Computed properties of Ca2CrTaO6 (C2/m)

The starting structure is a calculated one from the Alexandria database (agm002364648).

VASP relaxed the cell in r2SCAN, with PBE PAW potentials (O, Ca_sv, Cr, Ta_pv), a 520 eV cutoff, Gaussian smearing of 0.02 eV. That geometry also served for the hybrid HSE06 (VASP). A copy was also relaxed with PBEsol (GPAW).

Computing times, on virtual CPUs of a shared Intel Xeon server
Method | k-points | One run
r2SCAN (VASP) | 6×6×6 | not given
r2SCAN (GPAW) | 6×6×6 | 13 min on 8 CPUs
PBEsol (GPAW) | 6×6×6 | 4.8 min on 8 CPUs
OFR2 (VASP) | 6×6×6 | not given
HSE06 (VASP) | 3×3×3 | not given
PBEsol+DMFT (w2dynamics) | 8×8×8 | not given
One run is the wall time to compute the 10-atom cell from scratch, at fixed geometry with those k-points, plus any analysis of its bands, orbitals and charges, which differs between methods. DMFT's k-points and times are for primitive cells, which can have fewer atoms, and one run covers its bands and all the iterations of its loop.

The spins were started parallel, and another order may lie lower.

Monoclinic, C2/m (No. 12), with a = 9.442 Å, b = 5.486 Å, c = 5.495 Å, β = 125.4°
O 4i (0.250, 0, 0.340), 8j (0.451, 0.251, 0.201)
Ca 4i (0.749, 0, 0.235)
Cr 2a (0, 0, 0)
Ta 2d (0, 1/2, 1/2)

Ca has 5 O at 2.33 to 2.44 Å; Ta has 6 O at 1.98 Å; Cr has 6 O at 1.97 to 1.99 Å.

Property | Method and value
Band gap (eV) | r2SCAN gives 2.18, HSE06 gives 3.85, PBEsol gives 0.90
Formation energy (eV/atom) | r2SCAN gives −3.152, PBEsol gives −2.855
Spin moment per atom (μB) | r2SCAN gives 0.30, HSE06 gives 0.30, PBEsol gives 0.30
Volume per atom (Å³) | r2SCAN gives 11.60, PBEsol gives 11.42
Harmonic-mean electron mass (m_e) | r2SCAN gives 0.734, PBEsol gives 0.698

In r2SCAN the valence edge is mainly Cr d; the conduction edge is mainly Cr d and Ta d. Dynamical mean-field theory (PBEsol+DMFT in w2dynamics; U = 5.7 eV and J = 0.7 eV on Cr d; a static U of 8 eV on O p) describes the paramagnet at 600 K. Such results depend on U and J, and a gap is typically 0.6 eV off. The paramagnet is an insulator, whose states are 77% Cr d just below the gap and 62% just above. It has a gap of about 2.5 eV and unscreened d moments of up to 2.9 μB.

A sample of this composition has been made, with a cell that fits P21/c (Barnes et al., 2006).

At 0 K, the machine-learned potential MACE-MPA-0+D3(BJ) finds it unstable, with imaginary vibration in a supercell of 80 atoms (down to 120i cm⁻¹).